HfNb3Mo2N6 (P3m1)

The starting structure is that of NbN (P6_3/mmc), with 1/6 of the Nb replaced by Hf and 1/3 of the Nb replaced by Mo in one ordered arrangement.

How was it computed?
The geometry is from r2SCAN (our DFT code, 500 eV cutoff) under symmetry constraints. Values from PBEsol (our DFT code) and the machine-learned potential PET-OMAD-S follow a separate relaxation.

Computing times, on virtual CPUs of a shared AMD EPYC server
Method | k-points | One run
r2SCAN (our DFT code) | 11×11×2 | 66 s on 1 CPU
r2SCAN (VASP) | 11×11×2 | not given
PBEsol (our DFT code) | 11×11×2 | 41 s on 1 CPU
r2SCAN-L (VASP) | 11×11×2 | not given
MS2 (VASP) | 11×11×2 | not given
HISS (our DFT code) | 10×10×2 | 1.7 min on 4 CPUs
HSE06 (our DFT code) | 10×10×2 | 87 s on 4 CPUs
PET-OMAD-S | n/a | under 1 s on 1 CPU
PBEsol+DMFT (w2dynamics) | 16×16×2 | not given
One run is the wall time to compute the 12-atom cell from scratch, at fixed geometry with those k-points, plus any analysis of its bands, orbitals and charges, which differs between methods. DMFT's k-points and times are for primitive cells, which can have fewer atoms, and one run covers its bands and all the iterations of its loop.

The density of states is a broadened average over interpolated bands, and can be 20% or more from the value at the Fermi level itself.

Where are the atoms?
data_HfNb3Mo2N6
_symmetry_space_group_name_H-M 'P3m1'
_symmetry_Int_Tables_number 156
_cell_length_a 2.967
_cell_length_b 2.967
_cell_length_c 16.667
_cell_angle_alpha 90
_cell_angle_beta 90
_cell_angle_gamma 120
loop_
_atom_site_label
_atom_site_fract_x
_atom_site_fract_y
_atom_site_fract_z
N1 0.3333 0.6667 0.8313
N2 0.3333 0.6667 0.9994
N3 0.3333 0.6667 0.5041
N4 0.3333 0.6667 0.6703
N5 0.3333 0.6667 0.1668
N6 0.3333 0.6667 0.3267
Nb1 0.6667 0.3333 0.916
Nb2 0.6667 0.3333 0.5849
Nb3 0 0 0.0831
Mo1 0 0 0.7506
Mo2 0.6667 0.3333 0.2498
Hf1 0 0 0.4171

What is known of its stability?
At 0 K, PBEsol finds no imaginary vibration at the zone centre, though the hybrid HISS in our DFT code finds a vibration that is very soft or unstable.

What does the calculation predict?
Formation energy (eV/atom): r2SCAN gives −1.004, PBEsol gives −1.041, PET-OMAD-S gives −1.090
Bulk modulus (GPa): PBEsol gives 336, PET-OMAD-S gives 301
Density of states within 0.4 eV of E_F (states/eV per atom): r2SCAN gives 0.38, PBEsol gives 0.38
Shear modulus (GPa): PBEsol gives 166, PET-OMAD-S gives 152

All-electron PBEsol in the program Elk has no result, as it failed a test of convergence.